Magnetic moments of GdRh4Sn2Ge4 (I-42m)

The starting structure is that of EuIn2Ir4Ge4 (I-42m), with Eu replaced by Gd, In replaced by Sn, and Ir replaced by Rh.

VASP relaxed the atoms and the lattice in PBE+U, with PBE PAW potentials (Ge_d, Rh_pv, Sn_d, Gd), a 520 eV cutoff, Gaussian smearing of 0.1 eV, U = 6 eV on Gd f and 4×4×3 k-points along the computed cell's own vectors. The spins are collinear and spin–orbit coupling is left out, so no moment has an orbital part. An atom's moment is the part within a sphere round it, so the atoms' moments needn't add up to the cell's. In a test, a search of spin orders like the one below ended with antiparallel spins for three in four known antiferromagnets, and with parallel ones for seven in eight ferromagnets.

Computing times, on virtual CPUs of a shared server
Method | k-points | Work | Runs | Total CPU time
PBE+U (VASP) | 4×4×3 | 1 cell of 22 atoms, relaxed | 8 | 19 h
A total includes any relaxation, mostly from another method's geometry, and further runs for band edges, spin states, other properties or references, whose cells and meshes can differ.

The PBE+U formation energy is against the pure elements, each relaxed by the same method, and has no fitted corrections. In a test on known compounds, such values lay typically 0.05 eV per atom from measured enthalpies, and over 0.18 in one case of ten. It doesn't show whether the crystal is stable against other compounds.

Net spin moment of the 22-atom cell: PBE+U gives 0.00 μB
Formation energy: PBE+U gives −0.574 eV/atom
Volume: PBE+U gives 19.19 Å³ per atom

In PBE+U the state given has antiparallel spins that cancel, and no gap or one of under 0.1 eV. Its spins started with sizes of 7 μB on Gd. The cell was doubled to hold this order. The crystal was first relaxed from a start with parallel spins, and two other patterns of signs were then tried at that geometry. The lower lay 3 meV per atom of Gd below the first state, so it was relaxed in its turn and is the one given. The first had parallel spins, with a net moment of 14.15 μB for this cell. So small a difference leaves the true order open. The relaxation kept the symmetry of the atoms and their starting spins. Any distortions of under 0.02 Å were then averaged out.

The crystal is tetragonal (I-42m). Its 22-atom cell in fractional coordinates:
a, b, c = 6.909, 6.909, 8.846 Å; α, β, γ = 90°, 90°, 90°
Ge 0.3311 0.6689 0.1962
Ge 0.1689 0.8311 0.6962
Ge 0.1689 0.1689 0.3038
Ge 0.8311 0.8311 0.3038
Ge 0.8311 0.1689 0.6962
Ge 0.6689 0.3311 0.1962
Ge 0.6689 0.6689 0.8038
Ge 0.3311 0.3311 0.8038
Rh 0.8248 0.8248 0.5933
Rh 0.1752 0.1752 0.5933
Rh 0.1752 0.8248 0.4067
Rh 0.3248 0.6752 0.9067
Rh 0.3248 0.3248 0.0933
Rh 0.6752 0.6752 0.0933
Rh 0.6752 0.3248 0.9067
Rh 0.8248 0.1752 0.4067
Sn 0 0.5 0
Sn 0.5 0 0
Sn 0.5 0 0.5
Sn 0 0.5 0.5
Gd 0 0 0
Gd 0.5 0.5 0.5

Spin moments in μB, in the same order of atoms:
PBE+U: 0.00 0.00 0.00 0.00 0.00 0.00 0.00 0.00 0.00 0.00 0.00 0.00 0.00 0.00 0.00 0.00 0.00 0.00 0.00 0.00 6.91 −6.91